Relaxed structures: Nb3N2

One point defect at a time was put into Nb3N2: N vacancy; Nb vacancy; H interstitial. The perfect cell has 40 atoms. Its lattice was held, and the atoms relaxed.

A neutral N vacancy in Nb3N2 (R-3c), 40-atom cell, relaxed in r2SCAN:
{"group": "R3", "cell": {"a": 10.523, "c": 15.553}, "sites": [["N", "3a", 0, 0, 0.1617], ["N", "3a", 0, 0, 0.3391], ["N", "3a", 0, 0, 0.8331], ["N", "9b", 0.0016, 0.4999, 0.6598], ["N", "9b", 0.0026, 0.5014, 0.161], ["N", "9b", 0.1665, 0.8313, 0.1736], ["N", "9b", 0.1675, 0.3368, 0.6732], ["Nb", "9b", 0.0006, 0.1645, 0.2502], ["Nb", "9b", 0.0007, 0.8343, 0.7487], ["Nb", "9b", 0.0027, 0.1708, 0.587], ["Nb", "9b", 0.004, 0.3335, 0.0843], ["Nb", "9b", 0.004, 0.8351, 0.0839], ["Nb", "9b", 0.0051, 0.6713, 0.5836], ["Nb", "9b", 0.1666, 0.6707, 0.0825], ["Nb", "9b", 0.1685, 0.0039, 0.9141]]}

A neutral N vacancy in Nb3N2 (R-3c), 40-atom cell, relaxed in PBEsol:
{"group": "R3", "cell": {"a": 10.462, "c": 15.422}, "sites": [["N", "3a", 0, 0, 0.1614], ["N", "3a", 0, 0, 0.3392], ["N", "3a", 0, 0, 0.8337], ["N", "9b", 0.0011, 0.4998, 0.66], ["N", "9b", 0.0023, 0.5011, 0.1611], ["N", "9b", 0.1666, 0.8317, 0.1734], ["N", "9b", 0.1672, 0.3359, 0.673], ["Nb", "9b", 0.0005, 0.1638, 0.2501], ["Nb", "9b", 0.0005, 0.8345, 0.7491], ["Nb", "9b", 0.0032, 0.1709, 0.5865], ["Nb", "9b", 0.0041, 0.3334, 0.0842], ["Nb", "9b", 0.0043, 0.8348, 0.0836], ["Nb", "9b", 0.0052, 0.6718, 0.5835], ["Nb", "9b", 0.1667, 0.6711, 0.0828], ["Nb", "9b", 0.1684, 0.4976, 0.5811]]}

A neutral Nb vacancy in Nb3N2 (R-3c), 40-atom cell, relaxed in r2SCAN:
{"group": "C2", "cell": {"a": 12.017, "b": 10.523, "c": 7.987, "beta": 100.11}, "sites": [["N", "4c", 0.0889, 0.7467, 0.9058], ["N", "4c", 0.0893, 0.751, 0.4063], ["N", "4c", 0.0896, 0.2507, 0.4114], ["N", "4c", 0.09, 0.2514, 0.9108], ["N", "4c", 0.1591, 0.0007, 0.0872], ["N", "4c", 0.1609, 0.0015, 0.5864], ["N", "4c", 0.1616, 0.4995, 0.0907], ["N", "4c", 0.1626, 0.4981, 0.5916], ["Nb", "2a", 0, 0.4154, 0], ["Nb", "2a", 0, 0.9109, 0], ["Nb", "2b", 0, 0.0875, 0.5], ["Nb", "4c", 0.0803, 0.1694, 0.1631], ["Nb", "4c", 0.0814, 0.8285, 0.654], ["Nb", "4c", 0.0827, 0.6686, 0.1637], ["Nb", "4c", 0.0832, 0.3328, 0.6636], ["Nb", "4c", 0.1661, 0.9205, 0.3338], ["Nb", "4c", 0.1683, 0.0827, 0.8333], ["Nb", "4c", 0.1692, 0.4198, 0.3423], ["Nb", "4c", 0.171, 0.5764, 0.8328], ["Nb", "4c", 0.2457, 0.6645, 0.5025], ["Nb", "4c", 0.2484, 0.8365, 0.9969]]}

A neutral Nb vacancy in Nb3N2 (R-3c), 40-atom cell, relaxed in PBEsol:
{"group": "C2", "cell": {"a": 11.924, "b": 10.462, "c": 7.932, "beta": 99.97}, "sites": [["N", "4c", 0.0891, 0.7472, 0.9073], ["N", "4c", 0.0892, 0.2506, 0.4111], ["N", "4c", 0.0894, 0.7504, 0.4076], ["N", "4c", 0.0897, 0.2513, 0.9106], ["N", "4c", 0.1593, 0.0005, 0.0875], ["N", "4c", 0.161, 0.0013, 0.5866], ["N", "4c", 0.1615, 0.4998, 0.0909], ["N", "4c", 0.1615, 0.499, 0.5906], ["Nb", "2a", 0, 0.4148, 0], ["Nb", "2a", 0, 0.9107, 0], ["Nb", "2b", 0, 0.0876, 0.5], ["Nb", "4c", 0.0802, 0.1693, 0.1627], ["Nb", "4c", 0.081, 0.8282, 0.6546], ["Nb", "4c", 0.0821, 0.669, 0.164], ["Nb", "4c", 0.0831, 0.3327, 0.6629], ["Nb", "4c", 0.1667, 0.9205, 0.3348], ["Nb", "4c", 0.1685, 0.0822, 0.8342], ["Nb", "4c", 0.169, 0.4199, 0.3425], ["Nb", "4c", 0.1706, 0.5771, 0.8334], ["Nb", "4c", 0.2465, 0.6641, 0.5024], ["Nb", "4c", 0.2487, 0.837, 0.9974]]}

A neutral H interstitial in Nb3N2 (R-3c), 40-atom cell, relaxed in r2SCAN:
{"group": "R-3", "cell": {"a": 10.523, "c": 15.553}, "sites": [["H", "3a", 0, 0, 0], ["N", "6c", 0, 0, 0.1624], ["N", "6c", 0, 0, 0.3402], ["N", "18f", 0.0002, 0.5, 0.8398], ["N", "18f", 0.0004, 0.5004, 0.6604], ["Nb", "18f", 0, 0.1634, 0.2505], ["Nb", "18f", 0.0005, 0.6634, 0.2499], ["Nb", "18f", 0.0034, 0.1703, 0.5834], ["Nb", "18f", 0.0039, 0.8339, 0.0836]]}

A neutral H interstitial in Nb3N2 (R-3c), 40-atom cell, relaxed in PBEsol:
{"group": "R-3", "cell": {"a": 10.462, "c": 15.422}, "sites": [["H", "3a", 0, 0, 0], ["N", "6c", 0, 0, 0.1624], ["N", "6c", 0, 0, 0.3399], ["N", "18f", 0.0002, 0.5, 0.8396], ["N", "18f", 0.0003, 0.5003, 0.6605], ["Nb", "18f", 0.0001, 0.163, 0.2505], ["Nb", "18f", 0.0005, 0.6631, 0.2499], ["Nb", "18f", 0.0037, 0.1707, 0.5833], ["Nb", "18f", 0.0041, 0.834, 0.0834]]}
